Crystal record: Rb6ClBr5 (C2/m)

This crystal was derived from Tl6ClBr5 (C2/m; itself made from TlBr by substitution) by replacing Tl by Rb.

How was it computed?
We optimised the atoms and lattice with plane-wave r2SCAN in VASP, keeping the symmetry. For comparison we relaxed it with PBEsol (VASP) and the machine-learned potential SevenNet-l3i5.

Computing times, on virtual CPUs of a shared Intel Xeon server
Method | k-points | One run
r2SCAN (VASP) | 4×4×3 | not given
PBEsol (VASP) | 4×4×3 | not given
HSE06@PBE (GPAW) | 3×3×2 | 3.4 min on 4 CPUs
SevenNet-l3i5 | n/a | under 1 s on 1 CPU
One run is the wall time to compute the 12-atom cell from scratch, at fixed geometry with those k-points, plus any analysis of its bands, orbitals and charges, which differs between methods.

The formation energy's elemental references include the Br2 molecule.

Where are the atoms?
The crystal is monoclinic (C2/m). Its primitive cell in extended XYZ format, in Å:
12
Lattice="5.8025 -4.0985 0.0001 5.8025 4.0985 0.0001 -2.9011 0 8.6832" pbc="T T T"
Cl 4.352 0 4.342
Br -1.451 0 4.342
Br 1.451 0 1.446
Br 1.451 0 7.227
Br 7.253 0 1.456
Br 7.253 0 7.237
Rb 4.352 -2.02 7.196
Rb 4.352 2.02 7.196
Rb 1.451 -2.049 4.342
Rb 4.352 -2.02 1.488
Rb 1.451 2.049 4.342
Rb 4.352 2.02 1.488

What does the calculation predict?
Band gap (eV): r2SCAN gives 4.91, PBEsol gives 4.11
Formation energy (eV/atom): r2SCAN gives −2.080, PBEsol gives −1.846, SevenNet-l3i5 gives −1.811
Volume per atom (Å³): r2SCAN gives 34.42, PBEsol gives 33.13, SevenNet-l3i5 gives 36.30
Bulk modulus (GPa): SevenNet-l3i5 gives 14
Harmonic-mean electron mass (m_e): r2SCAN gives 0.338, PBEsol gives 0.313

In r2SCAN the gap is nearly direct; the valence edge is mainly Br p; the conduction edge is mainly Rb s and Br s.

What is known of its stability?
At 0 K, SevenNet-l3i5 finds no imaginary vibration in a supercell of 48 atoms.